Relaxed structures: ZnTe

Biaxial strain was applied to ZnTe in the (001) plane. Positive strain is tensile. The atoms and the rest of the lattice relaxed, so that the only stress is the imposed one.

ZnTe (F-43m), -1.5% biaxial strain in the (001) plane, relaxed in PBE (Quantum ESPRESSO):
{"group": "I-4m2", "cell": {"a": 4.302, "c": 6.277}, "sites": [["Te", "2d", 0, 0.5, 0.75], ["Zn", "2b", 0, 0, 0.5]]}

ZnTe (F-43m), -1.5% biaxial strain in the (001) plane, other dimensions held, relaxed in PBE (Quantum ESPRESSO):
{"group": "I-4m2", "cell": {"a": 4.302, "c": 6.177}, "sites": [["Te", "2c", 0, 0.5, 0.25], ["Zn", "2a", 0, 0, 0]]}
